Relaxed structures: Sr3V2O8

A uniaxial stress strained Sr3V2O8 along [1-100]. Positive strain is tensile. The atoms and the rest of the lattice relaxed, so that the only stress is the imposed one.

Sr3V2O8 (R-3m), relaxed in r2SCAN (VASP):
{"group": "R-3m", "cell": {"a": 5.618, "c": 20.164}, "sites": [["O", "6c", 0, 0, 0.3219], ["O", "18h", 0.0011, 0.5006, 0.2318], ["Sr", "3a", 0, 0, 0], ["Sr", "6c", 0, 0, 0.2019], ["V", "6c", 0, 0, 0.4061]]}

Sr3V2O8 (R-3m), -1.5% uniaxial strain along [1-100], relaxed in r2SCAN (VASP):
{"group": "C2/m", "cell": {"a": 9.586, "b": 5.646, "c": 7.456, "beta": 115.25}, "sites": [["O", "4i", 0.1803, 0.5, 0.0338], ["O", "4i", 0.2319, 0.5, 0.6937], ["O", "8j", 0.0187, 0.2516, 0.3042], ["Sr", "2a", 0, 0, 0], ["Sr", "4i", 0.2021, 0, 0.6068], ["V", "4i", 0.0938, 0.5, 0.7818]]}

Sr3V2O8 (R-3m), -1.5% uniaxial strain along [1-100], relaxed in PBEsol (Quantum ESPRESSO):
{"group": "C2/m", "cell": {"a": 9.513, "b": 5.603, "c": 7.399, "beta": 115.26}, "sites": [["O", "4i", 0.1809, 0.5, 0.0353], ["O", "4i", 0.2327, 0.5, 0.6932], ["O", "8j", 0.0193, 0.2502, 0.3048], ["Sr", "2a", 0, 0, 0], ["Sr", "4i", 0.202, 0, 0.6067], ["V", "4i", 0.0938, 0.5, 0.7819]]}

Sr3V2O8 (R-3m), -0.75% uniaxial strain along [1-100], relaxed in r2SCAN (VASP):
{"group": "C2/m", "cell": {"a": 9.659, "b": 5.632, "c": 7.46, "beta": 115.52}, "sites": [["O", "4i", 0.1792, 0.5, 0.034], ["O", "4i", 0.2315, 0.5, 0.6945], ["O", "8j", 0.0184, 0.2513, 0.3045], ["Sr", "2a", 0, 0, 0], ["Sr", "4i", 0.202, 0, 0.6063], ["V", "4i", 0.0938, 0.5, 0.7817]]}

Sr3V2O8 (R-3m), -0.75% uniaxial strain along [1-100], relaxed in PBEsol (Quantum ESPRESSO):
{"group": "C2/m", "cell": {"a": 9.586, "b": 5.59, "c": 7.402, "beta": 115.52}, "sites": [["O", "4i", 0.1797, 0.5, 0.0355], ["O", "4i", 0.2323, 0.5, 0.694], ["O", "8j", 0.019, 0.2498, 0.305], ["Sr", "2a", 0, 0, 0], ["Sr", "4i", 0.202, 0, 0.6062], ["V", "4i", 0.0938, 0.5, 0.7817]]}

Sr3V2O8 (R-3m), +0.75% uniaxial strain along [1-100], relaxed in r2SCAN (VASP):
{"group": "C2/m", "cell": {"a": 9.805, "b": 5.606, "c": 7.467, "beta": 116.0}, "sites": [["O", "4i", 0.1769, 0.5, 0.0344], ["O", "4i", 0.2308, 0.5, 0.6962], ["O", "8j", 0.0176, 0.2505, 0.3048], ["Sr", "2a", 0, 0, 0], ["Sr", "4i", 0.2018, 0, 0.6053], ["V", "4i", 0.0938, 0.5, 0.7815]]}

Sr3V2O8 (R-3m), +0.75% uniaxial strain along [1-100], relaxed in PBEsol (Quantum ESPRESSO):
{"group": "C2/m", "cell": {"a": 9.731, "b": 5.564, "c": 7.407, "beta": 116.0}, "sites": [["O", "4i", 0.1774, 0.5, 0.0359], ["O", "4i", 0.2318, 0.5, 0.6956], ["O", "8j", 0.0181, 0.249, 0.3053], ["Sr", "2a", 0, 0, 0], ["Sr", "4i", 0.2016, 0, 0.6051], ["V", "4i", 0.094, 0.5, 0.7815]]}

Sr3V2O8 (R-3m), +1.5% uniaxial strain along [1-100], relaxed in r2SCAN (VASP):
{"group": "C2/m", "cell": {"a": 9.878, "b": 5.593, "c": 7.468, "beta": 116.21}, "sites": [["O", "4i", 0.1759, 0.5, 0.0347], ["O", "4i", 0.2305, 0.5, 0.697], ["O", "8j", 0.0171, 0.2501, 0.3049], ["Sr", "2a", 0, 0, 0], ["Sr", "4i", 0.2014, 0, 0.6048], ["V", "4i", 0.0939, 0.5, 0.7815]]}

Sr3V2O8 (R-3m), +1.5% uniaxial strain along [1-100], relaxed in PBEsol (Quantum ESPRESSO):
{"group": "C2/m", "cell": {"a": 9.803, "b": 5.552, "c": 7.407, "beta": 116.19}, "sites": [["O", "4i", 0.1764, 0.5, 0.0361], ["O", "4i", 0.2316, 0.5, 0.6964], ["O", "8j", 0.0174, 0.2486, 0.3054], ["Sr", "2a", 0, 0, 0], ["Sr", "4i", 0.2012, 0, 0.6046], ["V", "4i", 0.0941, 0.5, 0.7815]]}

Sr3V2O8 (R-3m), +1.5% uniaxial strain along [1-100], other dimensions held, relaxed in r2SCAN (VASP):
{"group": "C2/m", "cell": {"a": 9.878, "b": 5.619, "c": 7.485, "beta": 116.1}, "sites": [["O", "4i", 0.1761, 0.5, 0.0342], ["O", "4i", 0.2305, 0.5, 0.697], ["O", "8j", 0.0168, 0.2507, 0.3045], ["Sr", "2a", 0, 0, 0], ["Sr", "4i", 0.2014, 0, 0.6051], ["V", "4i", 0.0939, 0.5, 0.7816]]}

Sr3V2O8 (R-3m), +1.5% uniaxial strain along [1-100], other dimensions held, relaxed in PBEsol (Quantum ESPRESSO):
{"group": "C2/m", "cell": {"a": 9.803, "b": 5.576, "c": 7.426, "beta": 116.11}, "sites": [["O", "4i", 0.1767, 0.5, 0.0356], ["O", "4i", 0.2314, 0.5, 0.6964], ["O", "8j", 0.0174, 0.2492, 0.305], ["Sr", "2a", 0, 0, 0], ["Sr", "4i", 0.2013, 0, 0.6049], ["V", "4i", 0.0941, 0.5, 0.7816]]}
